Crystal record: MgCuHfO4 (Imma)

MgCuHfO4 was built from MgZnHfO4 (Imma) by replacing Zn by Cu.

How was it computed?
VASP relaxed the cell in r2SCAN, with PBE PAW potentials (O, Mg, Cu, Hf_pv), a 520 eV cutoff, Gaussian smearing of 0.1 eV. A copy was also relaxed with the machine-learned potential MACE-MPA-0.

Computing times, on virtual CPUs of a shared Intel Xeon server
Method | k-points | One run
r2SCAN (VASP) | 7×7×7 | 9.9 min on 16 CPUs
HSE06 (VASP) | 6×6×6 | 2.8 h on 16 CPUs
MACE-MPA-0 | n/a | under 1 s on 1 CPU
One run is the wall time to compute the 14-atom cell from scratch, at fixed geometry with those k-points, plus any analysis of its bands, orbitals and charges, which differs between methods. HSE06 (VASP) takes its exact exchange from every second k-point along each axis.

r2SCAN tends to overstate a metal's moments. r2SCAN often misses the gap of magnetic compounds like this one. The density of states is a broadened average over interpolated bands, and can be 20% or more from the value at the Fermi level itself. Bulk MgCuHfO4 was computed with parallel spins. At its relaxed geometry under PBEsol, one antiparallel start ends about 15 meV per magnetic atom higher, and no other order was tried.

Where are the atoms?
data_MgCuHfO4
_symmetry_space_group_name_H-M 'Imma'
_symmetry_Int_Tables_number 74
_cell_length_a 6.087
_cell_length_b 6.348
_cell_length_c 8.279
_cell_angle_alpha 90
_cell_angle_beta 90
_cell_angle_gamma 90
loop_
_atom_site_label
_atom_site_fract_x
_atom_site_fract_y
_atom_site_fract_z
O1 0 0.5261 0.2474
O2 0.223 0.25 0.0027
Mg1 0.25 0.25 0.75
Cu1 0 0.25 0.3516
Hf1 0 0 0

What is known of its stability?
At 0 K, MACE-MPA-0 finds no imaginary vibration at the zone centre.

What does the calculation predict?
Formation energy (eV/atom): r2SCAN gives −2.604, MACE-MPA-0 gives −2.449
Spin moment per atom (μB): r2SCAN gives 0.14
Volume per atom (Å³): r2SCAN gives 11.43, MACE-MPA-0 gives 11.75
Bulk modulus (GPa): MACE-MPA-0 gives 129
Density of states within 0.4 eV of E_F (states/eV per atom): r2SCAN gives 0.13

It has no band gap in r2SCAN, and the states at the Fermi level are mainly Cu d and O p.